Ge2Sb2O5 (P-3m1)

The starting structure is that of Ge2Sb2Te5 (P-3m1), with Te replaced by O.

Method
The geometry is from rVV10 (420 eV cutoff) under symmetry constraints. Values from r2SCAN+rVV10 follow a separate relaxation.

Computing times, on virtual CPUs of a shared Intel Xeon (Granite Rapids) server
Method | k-points | One run
rVV10 | 11×11×3 | 56 s on 1 CPU
r2SCAN+rVV10 | 11×11×3 | 35 s on 1 CPU
HSEsol | 6×6×2 | 4.1 min on 1 CPU
One run is the wall time to compute the 9-atom cell from scratch, at fixed geometry with those k-points, plus any analysis of its bands, orbitals and charges, which differs between methods.

A machine-learned potential finds that this structure, once disturbed, distorts and gains at least 395 meV per atom. The density of states is a broadened average over interpolated bands, and can be 20% or more from the value at the Fermi level itself. The geometry comes from the rVV10 functional, which tends to make lattice constants too large, by up to about 3%.

Structure
The crystal is trigonal, P-3m1 (No. 164), with a = 3.501 Å, c = 12.910 Å. Its sites are O 1a (0, 0, 0), 2d (1/3, 2/3, 0.2052), 2d (2/3, 1/3, 0.4042); Ge 2d (2/3, 1/3, 0.1049); Sb 2c (0, 0, 0.3329).

Properties
Property | rVV10 | r2SCAN+rVV10
Formation energy (eV/atom) | −0.933 | −0.704
Volume per atom (Å³) | 15.23 | 14.43
Density of states at E_F (states/eV per atom) | 0.09 | 0.11

It has no band gap in rVV10.